Relaxed structures: MgSc2HfO6

One point defect at a time was put into MgSc2HfO6: Sc vacancy (site 1 of 2); Sc-on-Hf antisite; Sc interstitial. The perfect cell has 40 atoms. Its lattice was held, and the atoms relaxed.

MgSc2HfO6 (R3), relaxed in r2SCAN (VASP):
{"group": "R3", "cell": {"a": 5.311, "c": 14.209}, "sites": [["Hf", "3a", 0, 0, 0.5013], ["Mg", "3a", 0, 0, 0.0004], ["O", "9b", 0.0025, 0.7052, 0.6041], ["O", "9b", 0.0093, 0.3073, 0.1057], ["Sc", "3a", 0, 0, 0.2132], ["Sc", "3a", 0, 0, 0.7109]]}

A neutral Sc vacancy (site 1 of 2) in MgSc2HfO6 (R3), 40-atom cell, spin-polarized, relaxed in r2SCAN (VASP):
{"group": "R3", "cell": {"a": 10.622, "c": 14.209}, "sites": [["Hf", "3a", 0, 0, 0.4989], ["Hf", "9b", 0.0083, 0.5097, 0.5014], ["Mg", "3a", 0, 0, 0.9834], ["Mg", "9b", 0.0076, 0.5077, 0.9967], ["O", "9b", 0.0059, 0.6517, 0.3986], ["O", "9b", 0.0062, 0.8449, 0.9045], ["O", "9b", 0.0069, 0.3519, 0.8929], ["O", "9b", 0.0128, 0.2111, 0.7278], ["O", "9b", 0.013, 0.83, 0.2263], ["O", "9b", 0.1469, 0.0005, 0.3956], ["O", "9b", 0.1636, 0.4747, 0.7281], ["O", "9b", 0.1742, 0.687, 0.2298], ["Sc", "3a", 0, 0, 0.2878], ["Sc", "9b", 0.0001, 0.5004, 0.2858], ["Sc", "9b", 0.0011, 0.4982, 0.7867]]}

A neutral Sc vacancy (site 1 of 2) in MgSc2HfO6 (R3), 40-atom cell, spin-polarized, relaxed in PBEsol (VASP):
{"group": "R3", "cell": {"a": 10.598, "c": 14.144}, "sites": [["Hf", "3a", 0, 0, 0.498], ["Hf", "9b", 0.0102, 0.5101, 0.5011], ["Mg", "3a", 0, 0, 0.9835], ["Mg", "9b", 0.0072, 0.5058, 0.9978], ["O", "9b", 0.004, 0.8435, 0.9049], ["O", "9b", 0.0051, 0.6516, 0.3986], ["O", "9b", 0.0061, 0.3516, 0.893], ["O", "9b", 0.0133, 0.8308, 0.2254], ["O", "9b", 0.0157, 0.2142, 0.7278], ["O", "9b", 0.1477, 0.0029, 0.3951], ["O", "9b", 0.1649, 0.4763, 0.7288], ["O", "9b", 0.1741, 0.6876, 0.2294], ["Sc", "3a", 0, 0, 0.2862], ["Sc", "9b", 0.0013, 0.4989, 0.787], ["Sc", "9b", 0.0029, 0.5016, 0.286]]}

A neutral Sc-on-Hf antisite in MgSc2HfO6 (R3), 40-atom cell, spin-polarized, relaxed in r2SCAN (VASP):
{"group": "R3", "cell": {"a": 10.622, "c": 14.209}, "sites": [["Hf", "9b", 0.1666, 0.3341, 0.8316], ["Mg", "3a", 0, 0, 0.0001], ["Mg", "9b", 0.1668, 0.8314, 0.3321], ["O", "9b", 0.0008, 0.648, 0.396], ["O", "9b", 0.0041, 0.3511, 0.894], ["O", "9b", 0.0041, 0.1521, 0.3949], ["O", "9b", 0.0055, 0.8515, 0.8941], ["O", "9b", 0.0117, 0.8292, 0.2281], ["O", "9b", 0.018, 0.1857, 0.7288], ["O", "9b", 0.1668, 0.482, 0.7295], ["O", "9b", 0.1672, 0.6842, 0.2276], ["Sc", "3a", 0, 0, 0.2921], ["Sc", "3a", 0, 0, 0.5012], ["Sc", "3a", 0, 0, 0.7872], ["Sc", "9b", 0.0003, 0.5007, 0.2883], ["Sc", "9b", 0.1674, 0.8311, 0.1213]]}

A neutral Sc-on-Hf antisite in MgSc2HfO6 (R3), 40-atom cell, spin-polarized, relaxed in PBEsol (VASP):
{"group": "R3", "cell": {"a": 10.598, "c": 14.144}, "sites": [["Hf", "9b", 0.1671, 0.3344, 0.8319], ["Mg", "3a", 0, 0, 0.0003], ["Mg", "9b", 0.1667, 0.832, 0.3327], ["O", "9b", 0.0025, 0.1506, 0.395], ["O", "9b", 0.0032, 0.3504, 0.894], ["O", "9b", 0.0042, 0.8509, 0.8939], ["O", "9b", 0.013, 0.8304, 0.2277], ["O", "9b", 0.0192, 0.1856, 0.7288], ["O", "9b", 0.0195, 0.6856, 0.7292], ["O", "9b", 0.1657, 0.4809, 0.7293], ["O", "9b", 0.167, 0.6843, 0.2276], ["Sc", "3a", 0, 0, 0.2926], ["Sc", "3a", 0, 0, 0.5012], ["Sc", "3a", 0, 0, 0.7871], ["Sc", "9b", 0.0008, 0.5011, 0.2879], ["Sc", "9b", 0.1683, 0.8312, 0.1213]]}

A neutral Sc interstitial in MgSc2HfO6 (R3), 40-atom cell, spin-polarized, relaxed in r2SCAN (VASP):
{"group": "R3", "cell": {"a": 10.622, "c": 14.209}, "sites": [["Hf", "3a", 0, 0, 0.5057], ["Hf", "9b", 0.0047, 0.5049, 0.4964], ["Mg", "3a", 0, 0, 0.9694], ["Mg", "9b", 0.0002, 0.5011, 0.0002], ["O", "9b", 0.0074, 0.3216, 0.2298], ["O", "9b", 0.0106, 0.8345, 0.227], ["O", "9b", 0.0136, 0.1632, 0.4077], ["O", "9b", 0.0191, 0.1907, 0.726], ["O", "9b", 0.0196, 0.6827, 0.7273], ["O", "9b", 0.152, 0.1486, 0.8856], ["O", "9b", 0.1697, 0.6888, 0.2323], ["O", "9b", 0.1738, 0.017, 0.0609], ["Sc", "3a", 0, 0, 0.145], ["Sc", "3a", 0, 0, 0.3186], ["Sc", "3a", 0, 0, 0.7729], ["Sc", "9b", 0.0008, 0.4995, 0.2872], ["Sc", "9b", 0.1675, 0.3383, 0.1237]]}

A neutral Sc interstitial in MgSc2HfO6 (R3), 40-atom cell, spin-polarized, relaxed in PBEsol (VASP):
{"group": "R3", "cell": {"a": 10.598, "c": 14.144}, "sites": [["Hf", "3a", 0, 0, 0.5076], ["Hf", "9b", 0.0038, 0.5049, 0.4964], ["Mg", "3a", 0, 0, 0.9686], ["Mg", "9b", 0.0005, 0.5016, 0.0009], ["O", "9b", 0.0077, 0.322, 0.2298], ["O", "9b", 0.011, 0.8369, 0.2275], ["O", "9b", 0.013, 0.1619, 0.4084], ["O", "9b", 0.0202, 0.1909, 0.7257], ["O", "9b", 0.021, 0.6819, 0.7268], ["O", "9b", 0.1529, 0.1478, 0.8843], ["O", "9b", 0.1678, 0.6883, 0.2323], ["O", "9b", 0.1738, 0.0169, 0.061], ["Sc", "3a", 0, 0, 0.1445], ["Sc", "3a", 0, 0, 0.3194], ["Sc", "3a", 0, 0, 0.772], ["Sc", "9b", 0.0004, 0.4992, 0.2868], ["Sc", "9b", 0.1671, 0.3382, 0.124]]}
